Relaxed structures: TiSnSi2O8

In TiSnSi2O8, one Si atom in 6 was replaced by B, Al or Sb. All runs used one cell of 36 atoms, in which the atoms and the lattice relaxed.

B substituting for Si in TiSnSi2O8 (Immm), 1 in 6, spin-polarized, relaxed in PBE (GPAW):
36
Lattice="-0.0054 -6.3131 -0.0298 -6.4351 -0.0056 -0.002 -3.2176 3.1103 -8.9114" pbc="T T T"
O -3.218 1.106 -8.898
O -3.206 -1.518 -8.793
B -3.2 -2.607 -7.995
Sn -6.41 -3.195 -7.507
O -7.594 -0.047 -7.469
O -5.264 -0.049 -7.473
Ti -3.209 0.146 -7.435
O -8.527 -3.129 -7.306
O -4.316 -3.128 -7.31
O -3.22 -1.395 -5.973
Si -6.419 -0.036 -6.035
O -3.21 1.352 -5.955
O -6.416 -1.865 -5.939
O -6.416 1.788 -5.947
Si -3.218 -3.173 -5.743
O -7.558 -0.041 -4.616
O -5.274 -0.039 -4.582
Ti -6.453 -3.165 -4.517
Sn -3.186 -0.07 -4.46
O -4.393 -3.212 -4.412
O -2.038 -3.193 -4.429
Si -6.429 -0.057 -3.166
O -6.465 -4.546 -3.132
O -6.465 -1.887 -3.1
O -3.172 -4.972 -2.972
Si -3.217 -3.203 -2.938
O -3.209 -1.45 -2.944
O -1.311 -0.003 -1.985
O -5.174 -0.046 -1.93
Ti -3.436 -0.056 -1.565
Sn -6.439 -3.297 -1.521
O -4.376 -3.214 -1.502
O -2.067 -3.205 -1.483
O -3.237 -4.996 -0.118
O -3.224 -1.357 -0.093
Si -3.216 -3.179 -0.015

Sb substituting for Si in TiSnSi2O8 (Immm), 1 in 6, spin-polarized, relaxed in PBE (GPAW):
36
Lattice="0 -6.396 0 -6.4956 0 0 -3.2478 3.198 -8.8385" pbc="T T T"
O -3.248 -1.24 -8.781
Si -6.496 0 -8.827
O -3.248 1.24 -8.781
O -7.666 0 -7.366
O -5.325 0 -7.366
Sn -6.496 -3.198 -7.341
Ti -3.248 0 -7.27
O -8.545 -3.198 -7.185
O -4.446 -3.198 -7.185
O -3.248 -1.378 -5.91
Si -6.496 0 -5.934
O -3.248 1.378 -5.91
O -6.496 -1.819 -5.819
O -6.496 1.819 -5.819
Si -3.248 -3.198 -5.747
O -7.653 0 -4.469
O -5.338 0 -4.469
Ti -6.496 -3.198 -4.448
O -4.42 -3.198 -4.367
O -2.075 -3.198 -4.367
Sn -3.248 0 -4.391
O -6.496 -4.565 -3.057
O -6.496 -1.831 -3.057
Si -6.496 0 -3.08
O -3.248 -5.01 -2.881
Si -3.248 -3.198 -2.914
O -3.248 -1.386 -2.881
O -5.269 0 -1.684
O -1.227 0 -1.684
Sn -6.496 -3.198 -1.543
O -4.404 -3.198 -1.461
O -2.092 -3.198 -1.461
Ti -3.248 0 -1.512
O -3.248 -5.046 -0.056
O -3.248 -1.35 -0.056
Sb -6.496 0 -0.012
